Relaxed structures: TaNb5As6

One point defect at a time was put into TaNb5As6: As vacancy (site 3 of 3); Nb vacancy (site 2 of 3). The perfect cell has 36 atoms. Its lattice was held, and the atoms relaxed.

A neutral As vacancy (site 3 of 3) in TaNb5As6 (P-6m2), 36-atom cell, relaxed in r2SCAN (VASP):
{"group": "P31m", "cell": {"a": 5.93, "c": 20.748}, "sites": [["As", "1a", 0, 0, 0.0815], ["As", "1a", 0, 0, 0.2491], ["As", "1a", 0, 0, 0.4166], ["As", "1a", 0, 0, 0.5841], ["As", "1a", 0, 0, 0.7523], ["As", "2b", "1/3", "2/3", 0.0812], ["As", "2b", "1/3", "2/3", 0.2489], ["As", "2b", "1/3", "2/3", 0.4166], ["As", "2b", "1/3", "2/3", 0.5844], ["As", "2b", "1/3", "2/3", 0.7522], ["As", "2b", "1/3", "2/3", 0.9169], ["Nb", "3c", 0, 0.3315, 0.8341], ["Nb", "3c", 0, 0.333, 0.6676], ["Nb", "3c", 0, 0.3331, 0.1655], ["Nb", "3c", 0, 0.3334, 0.3329], ["Nb", "3c", 0, 0.3335, 0.5002], ["Ta", "3c", 0, 0.3307, 0.9995]]}

A neutral As vacancy (site 3 of 3) in TaNb5As6 (P-6m2), 36-atom cell, relaxed in PBEsol (VASP):
{"group": "P31m", "cell": {"a": 5.852, "c": 20.779}, "sites": [["As", "1a", 0, 0, 0.0824], ["As", "1a", 0, 0, 0.2491], ["As", "1a", 0, 0, "5/12"], ["As", "1a", 0, 0, 0.5842], ["As", "1a", 0, 0, 0.7515], ["As", "2b", "1/3", "2/3", 0.081], ["As", "2b", "1/3", "2/3", 0.249], ["As", "2b", "1/3", "2/3", 0.4166], ["As", "2b", "1/3", "2/3", 0.5844], ["As", "2b", "1/3", "2/3", 0.7524], ["As", "2b", "1/3", "2/3", 0.9166], ["Nb", "3c", 0, 0.3288, 0.8344], ["Nb", "3c", 0, 0.3334, 0.6677], ["Nb", "3c", 0, 0.3334, 0.3329], ["Nb", "3c", 0, 0.3335, 0.5003], ["Nb", "3c", 0, 0.3336, 0.1655], ["Ta", "3c", 0, 0.3278, 0.999]]}

A neutral Nb vacancy (site 2 of 3) in TaNb5As6 (P-6m2), 36-atom cell, relaxed in r2SCAN (VASP):
{"group": "P31m", "cell": {"a": 5.93, "c": 20.748}, "sites": [["As", "3c", 0, 0.6666, 0.584], ["As", "3c", 0, 0.6667, 0.2496], ["As", "3c", 0, 0.6667, 0.4169], ["As", "3c", 0, 0.6667, 0.0826], ["As", "3c", 0, 0.6701, 0.7503], ["As", "3c", 0, 0.6706, 0.9166], ["Nb", "1a", 0, 0, 0.1656], ["Nb", "1a", 0, 0, 0.3333], ["Nb", "1a", 0, 0, 0.501], ["Nb", "1a", 0, 0, 0.6687], ["Nb", "2b", "1/3", "2/3", 0.1656], ["Nb", "2b", "1/3", "2/3", 0.3333], ["Nb", "2b", "1/3", "2/3", 0.501], ["Nb", "2b", "1/3", "2/3", 0.6693], ["Nb", "2b", "1/3", "2/3", 0.8334], ["Ta", "1a", 0, 0, 0.9983], ["Ta", "2b", "1/3", "2/3", 0.9975]]}

A neutral Nb vacancy (site 2 of 3) in TaNb5As6 (P-6m2), 36-atom cell, relaxed in PBEsol (VASP):
{"group": "P31m", "cell": {"a": 5.852, "c": 20.779}, "sites": [["As", "3c", 0, 0.6652, 0.0826], ["As", "3c", 0, 0.6652, 0.5842], ["As", "3c", 0, 0.6668, 0.417], ["As", "3c", 0, 0.6669, 0.2497], ["As", "3c", 0, 0.6756, 0.751], ["As", "3c", 0, 0.6764, 0.9154], ["Nb", "1a", 0, 0, 0.1656], ["Nb", "1a", 0, 0, 0.3334], ["Nb", "1a", 0, 0, 0.5012], ["Nb", "1a", 0, 0, 0.6676], ["Nb", "2b", "1/3", "2/3", 0.1659], ["Nb", "2b", "1/3", "2/3", 0.3333], ["Nb", "2b", "1/3", "2/3", 0.5009], ["Nb", "2b", "1/3", "2/3", 0.6697], ["Nb", "2b", "1/3", "2/3", 0.8333], ["Ta", "1a", 0, 0, 0.9993], ["Ta", "2b", "1/3", "2/3", 0.9969]]}
